Tetragonal BiScO2S from first principles

This crystal was built from BiGaO2S (P4mm) by replacing Ga by Sc.

The geometry is from r2SCAN (our DFT code, 500 eV cutoff) under symmetry constraints. Single-point runs followed with the hybrid HSE06 (our DFT code). Values from PBEsol (our DFT code) follow a separate relaxation.

Computing times, on virtual CPUs of a shared AMD EPYC server
Method | k-points | One run
r2SCAN (our DFT code) | 7×7×5 | 26 s on 1 CPU
PBEsol (our DFT code) | 7×7×5 | 16 s on 1 CPU
r2SCAN+D3(BJ) (our DFT code) | 7×7×5 | 13 s on 1 CPU
DD-RSH-CAM (VASP) | 4×4×3 | not given
HSE06 (our DFT code) | 4×4×3 | 36 s on 1 CPU
RPA@r2SCAN (VASP) | n/a | not given
HSE06+BSE (VASP) | 7×7×5 | not given
One run is the wall time to compute the 5-atom cell from scratch, at fixed geometry with those k-points, plus any analysis of its bands, orbitals and charges, which differs between methods. One run of DD-RSH-CAM (VASP) leaves out the run for its permittivity. Semilocal runs correct the energies, forces and stresses of HSE06 (our DFT code) for a coarse k-mesh, and a single run's time leaves them out. The time of a method with +BSE in its name includes its semilocal bands and screening, but not the run whose gap it borrows. The RPA's time for a cell covers about twenty starts of its program, on the primitive cell and several k-meshes, which count as one run.

Spin-orbit coupling is left out of the properties listed below, though the crystal holds Bi. The formation energy's elemental references include the S8 molecule. The HSE06 k-mesh is coarse, which can put its gap about 0.05 eV off.

The crystal is tetragonal (P4mm). Its primitive cell in extended XYZ format, in Å:
5
Lattice="3.8941 0 0 0 3.8941 0 0 0 5.8448" pbc="T T T"
O 1.947 0 1.428
O 0 1.947 1.428
S 1.947 1.947 4.604
Sc 1.947 1.947 2.119
Bi 0 0 0.057

Sc has 4 O at 2.07 and 1 S at 2.48 Å; Bi has 4 O at 2.38 Å.

Property | Method and value
Band gap (eV) | r2SCAN gives 2.08, HSE06 gives 2.54, PBEsol gives 1.67
Formation energy (eV/atom) | r2SCAN gives −2.186, PBEsol gives −2.060
Volume per atom (Å³) | r2SCAN gives 17.73, PBEsol gives 17.40
Mean static permittivity | PBEsol gives 78.2
Bulk modulus (GPa) | PBEsol gives 101
Harmonic-mean electron mass (m_e) | r2SCAN gives 0.317, HSE06 gives 0.314, PBEsol gives 0.310

In r2SCAN the gap is indirect; the valence edge is mainly S p and O p; the conduction edge is mainly Bi p. Excitons were added by the Bethe-Salpeter equation (HSE06+BSE, in VASP), on r2SCAN bands moved rigidly to the gap of HSE06. The equation's k-mesh and limited bands can put its refractive index 5% off, or 10% near the absorption edge. HSE06's gap is often 1 to 3 eV too narrow in a wide-gap crystal, and about 1 eV in a thin film, which puts the excitons too low by as much, and an index up to 15% too high. In HSE06+BSE, the mean refractive index at 589 nm is 2.96.

At 0 K, r2SCAN finds no imaginary vibration at the zone centre, though BEEF-vdW in the program VASP finds it unstable against strain. The RPA's numerical error is about 5 meV per atom in a crystal with a clear gap and 15 in one without, or at times three times that, so it doesn't resolve smaller differences. In RPA@r2SCAN (VASP), at the r2SCAN geometry, this crystal's formation energy from the elements is −2.195 eV/atom.